Relaxed structures: Ta

In pure Ta, a fraction x of the Ta atoms was replaced by Hf. Every composition used one cell of 8 atoms, and the atoms and the lattice relaxed.

Ta (Im-3m), relaxed in optB88-vdW (VASP):
{"group": "Im-3m", "cell": {"a": 3.314}, "sites": [["Ta", "2a", 0, 0, 0]]}

Ta (Im-3m), relaxed in MS0 (VASP):
{"group": "Im-3m", "cell": {"a": 3.273}, "sites": [["Ta", "2a", 0, 0, 0]]}

Ta (Im-3m), relaxed in HISS (our DFT code):
{"group": "Im-3m", "cell": {"a": 3.31}, "sites": [["Ta", "2a", 0, 0, 0]]}

HfTa3 (P4/mmm), relaxed in r2SCAN (our DFT code):
{"group": "P4/mmm", "cell": {"a": 4.756, "c": 3.341}, "sites": [["Hf", "1a", 0, 0, 0], ["Ta", "1c", 0.5, 0.5, 0], ["Ta", "2e", 0, 0.5, 0.5]]}

HfTa3 (P4/mmm), relaxed in PBEsol (our DFT code):
{"group": "P4/mmm", "cell": {"a": 4.713, "c": 3.317}, "sites": [["Hf", "1a", 0, 0, 0], ["Ta", "1c", 0.5, 0.5, 0], ["Ta", "2e", 0, 0.5, 0.5]]}

HfTa3 (P4/mmm), relaxed in HSE06 (our DFT code):
{"group": "P4/mmm", "cell": {"a": 4.764, "c": 3.339}, "sites": [["Hf", "1a", 0, 0, 0], ["Ta", "1c", 0.5, 0.5, 0], ["Ta", "2e", 0, 0.5, 0.5]]}

HfTa3 (P4/mmm), relaxed in HISS (our DFT code):
{"group": "P4/mmm", "cell": {"a": 4.728, "c": 3.421}, "sites": [["Hf", "1a", 0, 0, 0], ["Ta", "1c", 0.5, 0.5, 0], ["Ta", "2e", 0, 0.5, 0.5]]}

HfTa (Pm-3m), relaxed in r2SCAN (our DFT code):
{"group": "Pm-3m", "cell": {"a": 3.411}, "sites": [["Hf", "1a", 0, 0, 0], ["Ta", "1b", 0.5, 0.5, 0.5]]}

HfTa (Pm-3m), relaxed in optB88-vdW (VASP):
{"group": "Pm-3m", "cell": {"a": 3.409}, "sites": [["Hf", "1a", 0, 0, 0], ["Ta", "1b", 0.5, 0.5, 0.5]]}

HfTa (Pm-3m), relaxed in LAK (VASP):
{"group": "Pm-3m", "cell": {"a": 3.472}, "sites": [["Hf", "1a", 0, 0, 0], ["Ta", "1b", 0.5, 0.5, 0.5]]}

HfTa (Pm-3m), relaxed in MS0 (VASP):
{"group": "Pm-3m", "cell": {"a": 3.371}, "sites": [["Hf", "1a", 0, 0, 0], ["Ta", "1b", 0.5, 0.5, 0.5]]}

HfTa (Pm-3m), relaxed in HSE06 (our DFT code):
{"group": "Pm-3m", "cell": {"a": 3.426}, "sites": [["Hf", "1a", 0, 0, 0], ["Ta", "1b", 0.5, 0.5, 0.5]]}

HfTa (Pm-3m), relaxed in HISS (our DFT code):
{"group": "Pm-3m", "cell": {"a": 3.435}, "sites": [["Hf", "1a", 0, 0, 0], ["Ta", "1b", 0.5, 0.5, 0.5]]}

Hf7Ta (Im-3m), unstable to distortion according to a learned potential, relaxed in PBEsol (our DFT code):
{"group": "Im-3m", "cell": {"a": 6.917}, "sites": [["Hf", "6b", 0, 0, 0.5], ["Hf", "8c", 0.25, 0.25, 0.25], ["Ta", "2a", 0, 0, 0]]}

Hf7Ta (Im-3m), unstable to distortion according to a learned potential, relaxed in HSE06 (our DFT code):
{"group": "Im-3m", "cell": {"a": 7.052}, "sites": [["Hf", "6b", 0, 0, 0.5], ["Hf", "8c", 0.25, 0.25, 0.25], ["Ta", "2a", 0, 0, 0]]}

Hf7Ta (Im-3m), unstable to distortion according to a learned potential, relaxed in HISS (our DFT code):
{"group": "Im-3m", "cell": {"a": 7.106}, "sites": [["Hf", "6b", 0, 0, 0.5], ["Hf", "8c", 0.25, 0.25, 0.25], ["Ta", "2a", 0, 0, 0]]}

Hf (Im-3m), relaxed in LAK (VASP):
{"group": "Im-3m", "cell": {"a": 3.607}, "sites": [["Hf", "2a", 0, 0, 0]]}

Hf (Im-3m), relaxed in MS0 (VASP):
{"group": "Im-3m", "cell": {"a": 3.487}, "sites": [["Hf", "2a", 0, 0, 0]]}

Hf (Im-3m), relaxed in HISS (our DFT code):
{"group": "Im-3m", "cell": {"a": 3.597}, "sites": [["Hf", "2a", 0, 0, 0]]}
